Relaxed structures: W3Mo3RhPt

One point defect at a time was put into W3Mo3RhPt: Pt vacancy; Rh-on-Pt antisite. The perfect cell has 32 atoms. Its lattice was held, and the atoms relaxed.

W3Mo3RhPt (P-4m2), relaxed in r2SCAN (VASP):
{"group": "P-4m2", "cell": {"a": 3.947, "c": 7.919}, "sites": [["Mo", "1c", 0.5, 0.5, 0.5], ["Mo", "2g", 0, 0.5, 0.7512], ["Pt", "1d", 0, 0, 0.5], ["Rh", "1a", 0, 0, 0], ["W", "1b", 0.5, 0.5, 0], ["W", "2g", 0, 0.5, 0.2485]]}

W3Mo3RhPt (P-4m2), relaxed in PBEsol (VASP):
{"group": "P-4m2", "cell": {"a": 3.925, "c": 7.867}, "sites": [["Mo", "1c", 0.5, 0.5, 0.5], ["Mo", "2g", 0, 0.5, 0.7512], ["Pt", "1d", 0, 0, 0.5], ["Rh", "1a", 0, 0, 0], ["W", "1b", 0.5, 0.5, 0], ["W", "2g", 0, 0.5, 0.2486]]}

A neutral Pt vacancy in W3Mo3RhPt (P-4m2), 32-atom cell, relaxed in r2SCAN (VASP):
{"group": "I-4m2", "cell": {"a": 7.895, "c": 15.837}, "sites": [["Mo", "8g", 0.2433, 0.2433, 0], ["Mo", "8i", 0, 0.2411, 0.1237], ["Mo", "8i", 0, 0.2487, 0.6246], ["Pt", "2b", 0, 0, 0.5], ["Pt", "4f", 0, 0.5, 0.0003], ["Rh", "2c", 0, 0.5, 0.25], ["Rh", "2d", 0, 0.5, 0.75], ["Rh", "4e", 0, 0, 0.2529], ["W", "8h", 0.2494, 0.2506, 0.25], ["W", "8i", 0, 0.2511, 0.8744], ["W", "8i", 0, 0.2535, 0.3756]]}

A neutral Pt vacancy in W3Mo3RhPt (P-4m2), 32-atom cell, relaxed in PBEsol (VASP):
{"group": "I-4m2", "cell": {"a": 7.85, "c": 15.735}, "sites": [["Mo", "8g", 0.2436, 0.2436, 0], ["Mo", "8i", 0, 0.2429, 0.124], ["Mo", "8i", 0, 0.2496, 0.6247], ["Pt", "2b", 0, 0, 0.5], ["Pt", "4f", 0, 0.5, 0.0002], ["Rh", "2c", 0, 0.5, 0.25], ["Rh", "2d", 0, 0.5, 0.75], ["Rh", "4e", 0, 0, 0.2526], ["W", "8h", 0.2496, 0.2504, 0.25], ["W", "8i", 0, 0.2497, 0.8746], ["W", "8i", 0, 0.2525, 0.3756]]}

A neutral Rh-on-Pt antisite in W3Mo3RhPt (P-4m2), 32-atom cell, relaxed in r2SCAN (VASP):
{"group": "I-4m2", "cell": {"a": 7.895, "c": 15.837}, "sites": [["Mo", "8g", 0.2491, 0.2491, 0], ["Mo", "8i", 0, 0.249, 0.1251], ["Mo", "8i", 0, 0.2501, 0.6256], ["Pt", "2b", 0, 0, 0.5], ["Pt", "4f", 0, 0.5, 0], ["Rh", "2a", 0, 0, 0], ["Rh", "2c", 0, 0.5, 0.25], ["Rh", "2d", 0, 0.5, 0.75], ["Rh", "4e", 0, 0, 0.25], ["W", "8h", 0.2499, 0.2501, 0.75], ["W", "8i", 0, 0.2489, 0.8749], ["W", "8i", 0, 0.25, 0.3742]]}

A neutral Rh-on-Pt antisite in W3Mo3RhPt (P-4m2), 32-atom cell, relaxed in PBEsol (VASP):
{"group": "I-4m2", "cell": {"a": 7.85, "c": 15.735}, "sites": [["Mo", "8h", 0.2491, 0.2509, 0.75], ["Mo", "8i", 0, 0.2499, 0.3756], ["Mo", "8i", 0, 0.2509, 0.8751], ["Pt", "2c", 0, 0.5, 0.25], ["Pt", "4e", 0, 0, 0.25], ["Rh", "2a", 0, 0, 0], ["Rh", "2b", 0, 0, 0.5], ["Rh", "2d", 0, 0.5, 0.75], ["Rh", "4f", 0, 0.5, 0], ["W", "8g", 0.2499, 0.2499, 0.5], ["W", "8i", 0, 0.25, 0.1242], ["W", "8i", 0, 0.2512, 0.6249]]}
